Magnetic moments of Pb2Ni2OF6 (Fd-3m)

The starting structure is that of Hg2Zn2OF6 (Fd-3m), with Zn replaced by Ni, and Hg replaced by Pb.

Method
VASP relaxed the atoms and the lattice in PBE+U, with PBE PAW potentials (O, F, Ni_pv, Pb_d), a 520 eV cutoff, Gaussian smearing of 0.05 eV, U = 6.2 eV on Ni d and 4×4×4 k-points along the computed cell's own vectors. r2SCAN was run once at that geometry, with no U, from the same starting spins. The spins are collinear and spin–orbit coupling is left out, so no moment has an orbital part. An atom's moment is the part within a sphere round it, so the atoms' moments needn't add up to the cell's. In a test, such moments on V to Ni lay typically 0.2 to 0.4 μB from measured ordered moments. In a test, a search of spin orders like the one below ended with antiparallel spins for three in four known antiferromagnets, and with parallel ones for seven in eight ferromagnets.

Computing times, on virtual CPUs of a shared Intel Xeon server
Method | k-points | Work | Runs | Total CPU time
PBE+U (VASP) | 4×4×4 | 1 cell of 22 atoms, relaxed | 6 | 6.4 h
r2SCAN (VASP) | 4×4×4 | 1 cell of 22 atoms, fixed geometry | 1 | 3 h
A total includes any relaxation, mostly from another method's geometry, and further runs for band edges, spin states, other properties or references, whose cells and meshes can differ.

The PBE+U formation energy is against the pure elements, each relaxed by the same method but with no U on Ni. It includes the fitted corrections of Wang et al. (2021) that the Materials Project uses: −0.687 eV for each O, −0.462 eV for each F and −2.541 eV for each Ni. In a test on known compounds, such values lay typically 0.05 eV per atom from measured enthalpies, and over 0.18 in one case of ten. It doesn't show whether the crystal is stable against other compounds.

Structure
The crystal is cubic (Fd-3m). Its 22-atom cell in extended XYZ format, in Å:
22
Lattice="0 5.4455 5.4455 5.4455 0 5.4455 5.4455 5.4455 0" pbc="T T T"
O 2.723 2.723 2.723
O 0 0 0
F 8.168 6.076 8.168
F 5.446 3.354 5.446
F 8.168 8.168 6.076
F 6.076 8.168 8.168
F 10.26 8.168 8.168
F 8.168 8.168 10.26
F 8.168 10.26 8.168
F 3.354 5.446 5.446
F 7.538 5.446 5.446
F 5.446 7.538 5.446
F 5.446 5.446 3.354
F 5.446 5.446 7.538
Ni 4.084 4.084 6.807
Ni 4.084 6.807 4.084
Ni 6.807 4.084 4.084
Ni 6.807 6.807 6.807
Pb 4.084 4.084 1.361
Pb 4.084 1.361 4.084
Pb 1.361 4.084 4.084
Pb 1.361 1.361 1.361

Spin moments in μB, in the same order of atoms:
PBE+U: 0.00 0.00 0.00 0.00 0.00 −0.04 0.04 0.00 0.00 0.04 −0.04 0.00 0.00 0.00 1.84 1.84 −1.84 −1.84 0.00 0.00 0.00 0.00
r2SCAN: 0.00 0.00 0.00 0.00 0.00 −0.06 0.06 0.00 0.00 0.06 −0.06 0.00 0.00 0.00 1.76 1.76 −1.76 −1.76 0.00 0.00 0.00 0.00

Results
Net spin moment of the 22-atom cell: PBE+U gives 0.00 μB, r2SCAN gives 0.00 μB
Formation energy: PBE+U gives −2.241 eV/atom
Volume: PBE+U gives 14.68 Å³ per atom

In PBE+U the state given has antiparallel spins that cancel, and a gap at the computed k-points. Its spins started with sizes of 3 μB on Ni. The crystal was first relaxed from a start with parallel spins, and two other patterns of signs were then tried at that geometry. The lower lay 10 meV per atom of Ni below the first state, so it was relaxed in its turn and is the one given. The first had parallel spins, with a net moment of 8.00 μB for this cell. An order that wasn't tried may lie lower. The relaxation kept the symmetry of the atoms and their starting spins. Any distortions of under 0.02 Å were then averaged out.